Relaxed structures: GeSiO4

The Si and Ge atoms of GeSiO4 were arranged in different patterns on the sites that they share. All patterns used one cell of 24 atoms with 8 of these sites, and the atoms and the lattice relaxed.

GeSiO4 (P321), relaxed in PBE (VASP):
{"group": "P321", "cell": {"a": 5.162, "c": 8.955}, "sites": [["Ge", "2d", "1/3", "2/3", 0.5658], ["O", "2d", "1/3", "2/3", 0.7593], ["O", "3e", 0, 0.5694, 0], ["O", "3f", 0, 0.3582, 0.5], ["Si", "2d", "1/3", "2/3", 0.9398]]}

GeSiO4 (P63), P3 order with 100% unlike pairs, relaxed in PBE (VASP):
{"group": "P6_3", "cell": {"a": 5.136, "c": 8.944}, "sites": [["Ge", "2b", "1/3", "2/3", 0.4379], ["O", "2b", "1/3", "2/3", 0.244], ["O", "6c", 0.0141, 0.3918, 0.0015], ["Si", "2b", "1/3", "2/3", 0.0635]]}

GeSiO4 (P3), P3 order with 62% unlike pairs, unstable to distortion according to a learned potential, relaxed in PBE (VASP):
{"group": "P3", "cell": {"a": 5.15, "c": 17.901}, "sites": [["Ge", "1a", 0, 0, 0.2822], ["Ge", "1a", 0, 0, 0.7818], ["Ge", "1c", "2/3", "1/3", 0.2161], ["Ge", "1c", "2/3", "1/3", 0.5321], ["O", "1a", 0, 0, 0.3791], ["O", "1a", 0, 0, 0.8785], ["O", "1c", "2/3", "1/3", 0.1194], ["O", "1c", "2/3", "1/3", 0.6289], ["O", "3d", 0.3195, 0.0464, 0.5002], ["O", "3d", 0.3332, 0.0944, 0.999], ["O", "3d", 0.3336, 0.3098, 0.2494], ["O", "3d", 0.3472, 0.287, 0.7499], ["Si", "1a", 0, 0, 0.4694], ["Si", "1a", 0, 0, 0.9687], ["Si", "1c", "2/3", "1/3", 0.029], ["Si", "1c", "2/3", "1/3", 0.7192]]}

GeSiO4 (P3), P3 order with 50% unlike pairs, unstable to distortion according to a learned potential, relaxed in PBE (VASP):
{"group": "P3", "cell": {"a": 5.15, "c": 17.906}, "sites": [["Ge", "1a", 0, 0, 0.7854], ["Ge", "1c", "2/3", "1/3", 0.2196], ["Ge", "1c", "2/3", "1/3", 0.5256], ["Ge", "1c", "2/3", "1/3", 0.7192], ["O", "1a", 0, 0, 0.3725], ["O", "1a", 0, 0, 0.8821], ["O", "1c", "2/3", "1/3", 0.123], ["O", "1c", "2/3", "1/3", 0.6224], ["O", "3d", 0.3198, 0.2729, 0.2518], ["O", "3d", 0.3199, 0.0468, 0.4932], ["O", "3d", 0.3333, 0.0946, 0.0026], ["O", "3d", 0.3334, 0.3099, 0.7524], ["Si", "1a", 0, 0, 0.2822], ["Si", "1a", 0, 0, 0.4629], ["Si", "1a", 0, 0, 0.9724], ["Si", "1c", "2/3", "1/3", 0.0327]]}
